Relaxed structures: BaWO4

In BaWO4, every O atom was replaced by S or Se. Each began in the structure of BaWO4, and the atoms and the lattice relaxed within its symmetry.

BaWO4 (I41/a), relaxed in rMS-RPBEl (VASP):
{"group": "I4_1/a", "origin": 2, "cell": {"a": 5.732, "c": 13.026}, "sites": [["Ba", "4b", 0, 0.25, 0.625], ["O", "16f", 0.1178, 0.4825, 0.2019], ["W", "4a", 0, 0.25, 0.125]]}

BaWS4 (I41/a), relaxed in LDA (GPAW):
{"group": "I4_1/a", "origin": 2, "cell": {"a": 6.31, "c": 15.991}, "sites": [["Ba", "4b", 0, 0.25, 0.625], ["S", "16f", 0.107, 0.0113, 0.7969], ["W", "4a", 0, 0.25, 0.125]]}

BaWS4 (I41/a), relaxed in rMS-RPBEl (VASP):
{"group": "I4_1/a", "origin": 2, "cell": {"a": 6.606, "c": 16.923}, "sites": [["Ba", "4b", 0, 0.25, 0.625], ["S", "16f", 0.1119, 0.4999, 0.199], ["W", "4a", 0, 0.25, 0.125]]}

BaWSe4 (I41/a), unstable to distortion according to a learned potential, relaxed in r2SCAN (our DFT code):
{"group": "I4_1/a", "origin": 2, "cell": {"a": 6.778, "c": 17.101}, "sites": [["Ba", "4b", 0, 0.25, 0.625], ["Se", "16f", 0.1146, 0.0061, 0.7975], ["W", "4a", 0, 0.25, 0.125]]}

BaWSe4 (I41/a), unstable to distortion according to a learned potential, relaxed in PBEsol (our DFT code):
{"group": "I4_1/a", "origin": 2, "cell": {"a": 6.629, "c": 16.962}, "sites": [["Ba", "4b", 0, 0.25, 0.625], ["Se", "16f", 0.1107, 0.0134, 0.7963], ["W", "4a", 0, 0.25, 0.125]]}

BaWSe4 (I41/a), unstable to distortion according to a learned potential, relaxed in LDA (GPAW):
{"group": "I4_1/a", "origin": 2, "cell": {"a": 6.552, "c": 16.766}, "sites": [["Ba", "4b", 0, 0.25, 0.625], ["Se", "16f", 0.1098, 0.0147, 0.7958], ["W", "4a", 0, 0.25, 0.125]]}
